Relaxed structures: LaZn2HgSi

In LaZn2HgSi, every Zn atom was replaced by Cu, Ag, Cd or In. Each began in the structure of LaZn2HgSi, and the atoms and the lattice relaxed within its symmetry.

LaZn2HgSi (I4mm), relaxed in r2SCAN (our DFT code):
{"group": "I4mm", "cell": {"a": 4.278, "c": 11.102}, "sites": [["Hg", "2a", 0, 0, 0.6219], ["La", "2a", 0, 0, 0.9902], ["Si", "2a", 0, 0, 0.3884], ["Zn", "4b", 0, 0.5, 0.2622]]}

LaZn2HgSi (I4mm), relaxed in PBEsol (our DFT code):
{"group": "I4mm", "cell": {"a": 4.233, "c": 11.011}, "sites": [["Hg", "2a", 0, 0, 0.6213], ["La", "2a", 0, 0, 0.989], ["Si", "2a", 0, 0, 0.3891], ["Zn", "4b", 0, 0.5, 0.2628]]}

LaZn2HgSi (I4mm), relaxed in r2SCAN+SOC (our DFT code):
{"group": "I4mm", "cell": {"a": 4.277, "c": 11.049}, "sites": [["Hg", "2a", 0, 0, 0.6219], ["La", "2a", 0, 0, 0.9908], ["Si", "2a", 0, 0, 0.3887], ["Zn", "4b", 0, 0.5, 0.2617]]}

LaZn2HgSi (I4mm), relaxed in HISS (our DFT code):
{"group": "I4mm", "cell": {"a": 4.269, "c": 11.189}, "sites": [["Hg", "2a", 0, 0, 0.6208], ["La", "2a", 0, 0, 0.9888], ["Si", "2a", 0, 0, 0.391], ["Zn", "4b", 0, 0.5, 0.2621]]}

LaZn2HgSi (I4mm), relaxed in HSE06 (our DFT code):
{"group": "I4mm", "cell": {"a": 4.277, "c": 11.231}, "sites": [["Hg", "2a", 0, 0, 0.6208], ["La", "2a", 0, 0, 0.9886], ["Si", "2a", 0, 0, 0.3915], ["Zn", "4b", 0, 0.5, 0.262]]}

LaZn2HgSi (I4mm), relaxed in BLYP (SIESTA):
{"group": "I4mm", "cell": {"a": 4.364, "c": 11.233}, "sites": [["Hg", "2a", 0, 0, 0.6202], ["La", "2a", 0, 0, 0.9963], ["Si", "2a", 0, 0, 0.3855], ["Zn", "4b", 0, 0.5, 0.2614]]}

LaCu2HgSi (I4mm), relaxed in PBEsol (our DFT code):
{"group": "I4mm", "cell": {"a": 4.28, "c": 10.167}, "sites": [["Cu", "4b", 0, 0.5, 0.2704], ["Hg", "2a", 0, 0, 0.6225], ["La", "2a", 0, 0, 0.9944], ["Si", "2a", 0, 0, 0.3673]]}

LaCu2HgSi (I4mm), relaxed in r2SCAN+SOC (our DFT code):
{"group": "I4mm", "cell": {"a": 4.304, "c": 10.294}, "sites": [["Cu", "4b", 0, 0.5, 0.2701], ["Hg", "2a", 0, 0, 0.6228], ["La", "2a", 0, 0, 0.9949], ["Si", "2a", 0, 0, 0.3672]]}

LaCu2HgSi (I4mm), relaxed in HISS (our DFT code):
{"group": "I4mm", "cell": {"a": 4.313, "c": 10.452}, "sites": [["Cu", "4b", 0, 0.5, 0.2714], ["Hg", "2a", 0, 0, 0.6214], ["La", "2a", 0, 0, 0.9911], ["Si", "2a", 0, 0, 0.3696]]}

LaCu2HgSi (I4mm), relaxed in HSE06 (our DFT code):
{"group": "I4mm", "cell": {"a": 4.315, "c": 10.468}, "sites": [["Cu", "4b", 0, 0.5, 0.2712], ["Hg", "2a", 0, 0, 0.6216], ["La", "2a", 0, 0, 0.9911], ["Si", "2a", 0, 0, 0.3698]]}

LaAg2HgSi (I4mm), relaxed in PBEsol (our DFT code):
{"group": "I4mm", "cell": {"a": 4.408, "c": 10.915}, "sites": [["Ag", "4b", 0, 0.5, 0.268], ["Hg", "2a", 0, 0, 0.6116], ["La", "2a", 0, 0, 0.9961], ["Si", "2a", 0, 0, 0.3811]]}

LaAg2HgSi (I4mm), relaxed in r2SCAN+SOC (our DFT code):
{"group": "I4mm", "cell": {"a": 4.441, "c": 11.071}, "sites": [["Ag", "4b", 0, 0.5, 0.2675], ["Hg", "2a", 0, 0, 0.6114], ["La", "2a", 0, 0, 0.9959], ["Si", "2a", 0, 0, 0.3826]]}

LaAg2HgSi (I4mm), relaxed in HISS (our DFT code):
{"group": "I4mm", "cell": {"a": 4.398, "c": 11.448}, "sites": [["Ag", "4b", 0, 0.5, 0.2681], ["Hg", "2a", 0, 0, 0.6108], ["La", "2a", 0, 0, 0.9903], ["Si", "2a", 0, 0, 0.3876]]}

LaAg2HgSi (I4mm), relaxed in HSE06 (our DFT code):
{"group": "I4mm", "cell": {"a": 4.403, "c": 11.432}, "sites": [["Ag", "4b", 0, 0.5, 0.2682], ["Hg", "2a", 0, 0, 0.6109], ["La", "2a", 0, 0, 0.9909], ["Si", "2a", 0, 0, 0.3868]]}

LaCd2HgSi (I4mm), relaxed in PBEsol (our DFT code):
{"group": "I4mm", "cell": {"a": 4.382, "c": 11.749}, "sites": [["Cd", "4b", 0, 0.5, 0.2608], ["Hg", "2a", 0, 0, 0.6121], ["La", "2a", 0, 0, 0.9915], ["Si", "2a", 0, 0, 0.3997]]}

LaCd2HgSi (I4mm), relaxed in r2SCAN+SOC (our DFT code):
{"group": "I4mm", "cell": {"a": 4.435, "c": 11.819}, "sites": [["Cd", "4b", 0, 0.5, 0.2596], ["Hg", "2a", 0, 0, 0.6123], ["La", "2a", 0, 0, 0.9933], ["Si", "2a", 0, 0, 0.4001]]}

LaCd2HgSi (I4mm), relaxed in HISS (our DFT code):
{"group": "I4mm", "cell": {"a": 4.426, "c": 11.87}, "sites": [["Cd", "4b", 0, 0.5, 0.2605], ["Hg", "2a", 0, 0, 0.6119], ["La", "2a", 0, 0, 0.9918], ["Si", "2a", 0, 0, 0.4002]]}

LaCd2HgSi (I4mm), relaxed in HSE06 (our DFT code):
{"group": "I4mm", "cell": {"a": 4.431, "c": 11.92}, "sites": [["Cd", "4b", 0, 0.5, 0.2605], ["Hg", "2a", 0, 0, 0.6119], ["La", "2a", 0, 0, 0.9914], ["Si", "2a", 0, 0, 0.4006]]}

LaIn2HgSi (I4mm), relaxed in PBEsol (our DFT code):
{"group": "I4mm", "cell": {"a": 4.369, "c": 12.59}, "sites": [["Hg", "2a", 0, 0, 0.6095], ["In", "4b", 0, 0.5, 0.2597], ["La", "2a", 0, 0, 0.9871], ["Si", "2a", 0, 0, 0.4089]]}

LaIn2HgSi (I4mm), relaxed in r2SCAN+SOC (our DFT code):
{"group": "I4mm", "cell": {"a": 4.438, "c": 12.48}, "sites": [["Hg", "2a", 0, 0, 0.6103], ["In", "4b", 0, 0.5, 0.2582], ["La", "2a", 0, 0, 0.9904], ["Si", "2a", 0, 0, 0.4077]]}

LaIn2HgSi (I4mm), relaxed in HISS (our DFT code):
{"group": "I4mm", "cell": {"a": 4.395, "c": 12.7}, "sites": [["Hg", "2a", 0, 0, 0.3894], ["In", "4b", 0, 0.5, 0.2415], ["La", "2a", 0, 0, 0.0118], ["Si", "2a", 0, 0, 0.5909]]}

LaIn2HgSi (I4mm), relaxed in HSE06 (our DFT code):
{"group": "I4mm", "cell": {"a": 4.383, "c": 12.949}, "sites": [["Hg", "2a", 0, 0, 0.61], ["In", "4b", 0, 0.5, 0.2592], ["La", "2a", 0, 0, 0.9851], ["Si", "2a", 0, 0, 0.4113]]}

LaIn2HgSi (I4mm), relaxed in BLYP (SIESTA) (doubtful: it relaxed to a cell whose proportions differ from the given one's by over 8%):
{"group": "I4mm", "cell": {"a": 4.461, "c": 14.348}, "sites": [["Hg", "2a", 0, 0, 0.6098], ["In", "4b", 0, 0.5, 0.2602], ["La", "2a", 0, 0, 0.9709], ["Si", "2a", 0, 0, 0.4238]]}

LaCu2HgSi (I4mm), held on the lattice of LaZn2HgSi, relaxed in r2SCAN (our DFT code):
{"group": "I4mm", "cell": {"a": 4.278, "c": 11.101}, "sites": [["Cu", "4b", 0, 0.5, 0.2721], ["Hg", "2a", 0, 0, 0.624], ["La", "2a", 0, 0, 0.9887], ["Si", "2a", 0, 0, 0.368]]}

LaCu2HgSi (I4mm), held on the lattice of LaZn2HgSi, relaxed in PBEsol (our DFT code):
{"group": "I4mm", "cell": {"a": 4.233, "c": 11.011}, "sites": [["Cu", "4b", 0, 0.5, 0.2719], ["Hg", "2a", 0, 0, 0.6225], ["La", "2a", 0, 0, 0.988], ["Si", "2a", 0, 0, 0.3706]]}

LaCu2HgSi (I4mm), held on the lattice of LaZn2HgSi, relaxed in r2SCAN+SOC (our DFT code):
{"group": "I4mm", "cell": {"a": 4.277, "c": 11.048}, "sites": [["Cu", "4b", 0, 0.5, 0.2285], ["Hg", "2a", 0, 0, 0.3765], ["La", "2a", 0, 0, 0.0103], ["Si", "2a", 0, 0, 0.6313]]}

LaCu2HgSi (I4mm), held on the lattice of LaZn2HgSi, relaxed in HISS (our DFT code):
{"group": "I4mm", "cell": {"a": 4.268, "c": 11.189}, "sites": [["Cu", "4b", 0, 0.5, 0.2731], ["Hg", "2a", 0, 0, 0.6208], ["La", "2a", 0, 0, 0.9842], ["Si", "2a", 0, 0, 0.3738]]}

LaCu2HgSi (I4mm), held on the lattice of LaZn2HgSi, relaxed in HSE06 (our DFT code):
{"group": "I4mm", "cell": {"a": 4.277, "c": 11.229}, "sites": [["Cu", "4b", 0, 0.5, 0.273], ["Hg", "2a", 0, 0, 0.6211], ["La", "2a", 0, 0, 0.984], ["Si", "2a", 0, 0, 0.3738]]}
